Orthorhombic HfGeW2Si2 from first principles

HfGeW2Si2 was modelled from HfTiW2Si2 (Amm2; itself made from TiSi2 by substitution) by replacing Ti by Ge.

How was it computed?
The geometry is from r2SCAN (our DFT code, 500 eV cutoff) under symmetry constraints. Single-point runs followed with RPA@r2SCAN (VASP). Values from PBEsol (our DFT code) and the machine-learned potential MACE-MPA-0 follow a separate relaxation.

Computing times, on virtual CPUs of a shared Intel Xeon server
Method | k-points | One run
r2SCAN (our DFT code) | 9×12×9 | 3 min on 1 CPU
PBEsol (our DFT code) | 9×12×9 | 2 min on 1 CPU
HSE06 (our DFT code) | 7×10×7 | 1.8 min on 6 CPUs
RPA@r2SCAN (VASP) | n/a | not given
MACE-MPA-0 | n/a | under 1 s on 1 CPU
One run is the wall time to compute the 6-atom cell from scratch, at fixed geometry with those k-points, plus any analysis of its bands, orbitals and charges, which differs between methods. The RPA's time for a cell covers about twenty starts of its program, on the primitive cell and several k-meshes, which count as one run.

A machine-learned potential finds that this structure, once disturbed, distorts and gains at least 51 meV per atom. The RPA's numerical error is about 5 meV per atom in a crystal with a clear gap and 15 in one without, or at times three times that, so it doesn't resolve smaller differences. The density of states is a broadened average over interpolated bands, and can be 20% or more from the value at the Fermi level itself.

Where are the atoms?
The crystal is orthorhombic (Amm2). Its primitive cell in extended XYZ format, in Å:
6
Lattice="0 -4.2303 0 3.5587 0 0 0 2.1151 6.1573" pbc="T T T"
Si 1.779 -2.115 3.111
Si 0 0 3.026
Ge 1.779 0 0.906
Hf 0 -2.115 5.005
W 1.779 0 5.026
W 0 -2.115 1.397

What is known of its stability?
At 0 K, MACE-MPA-0 finds it unstable, with imaginary vibration at the zone centre (down to 98i cm⁻¹). In r2SCAN it is unstable against its elements.

What does the calculation predict?
Property | r2SCAN | PBEsol | RPA@r2SCAN | MACE-MPA-0
Formation energy (eV/atom) | 0.105 | −0.011 | 0.116 | −0.005
Volume per atom (Å³) | 15.45 | 15.26 | n/a | 15.49
Density of states at E_F (states/eV per atom) | 0.39 | 0.46 | n/a | n/a

It has no band gap in r2SCAN. It has none in HSE06 either.